Relaxed structures: RuCuAl

In RuCuAl, every Cu atom was replaced by Co or Rh. Each began in the structure of RuCuAl, and the atoms and the lattice relaxed within its symmetry.

RuCuAl (I4mm), unstable to distortion according to a learned potential, relaxed in PBE (VASP):
{"group": "I4mm", "cell": {"a": 3.021, "c": 8.747}, "sites": [["Al", "2a", 0, 0, 0.6651], ["Cu", "2a", 0, 0, 0.3294], ["Ru", "2a", 0, 0, 0.0054]]}

RuCoAl (I4mm), spin-polarized, relaxed in PBE (VASP):
{"group": "I4mm", "cell": {"a": 2.891, "c": 9.18}, "sites": [["Al", "2a", 0, 0, 0.6719], ["Co", "2a", 0, 0, 0.3303], ["Ru", "2a", 0, 0, 0.9978]]}

RuCoAl (I4mm), spin-polarized, relaxed in PBEsol (SIESTA):
{"group": "I4mm", "cell": {"a": 2.86, "c": 9.146}, "sites": [["Al", "2a", 0, 0, 0.6722], ["Co", "2a", 0, 0, 0.3307], ["Ru", "2a", 0, 0, 0.997]]}

RuRhAl (I4mm), relaxed in PBEsol (SIESTA):
{"group": "I4mm", "cell": {"a": 2.843, "c": 10.004}, "sites": [["Al", "2a", 0, 0, 0.6675], ["Rh", "2a", 0, 0, 0.3259], ["Ru", "2a", 0, 0, 0.0067]]}

RuRhAl (I4mm), held on the lattice of RuCuAl, relaxed in PBE (VASP):
{"group": "I4mm", "cell": {"a": 3.021, "c": 8.748}, "sites": [["Al", "2a", 0, 0, 0.666], ["Rh", "2a", 0, 0, 0.3229], ["Ru", "2a", 0, 0, 0.011]]}

RuRhAl (I4mm), held on the lattice of RuCuAl, relaxed in PBEsol (SIESTA):
{"group": "I4mm", "cell": {"a": 2.991, "c": 8.678}, "sites": [["Al", "2a", 0, 0, 0.6663], ["Rh", "2a", 0, 0, 0.3236], ["Ru", "2a", 0, 0, 0.01]]}
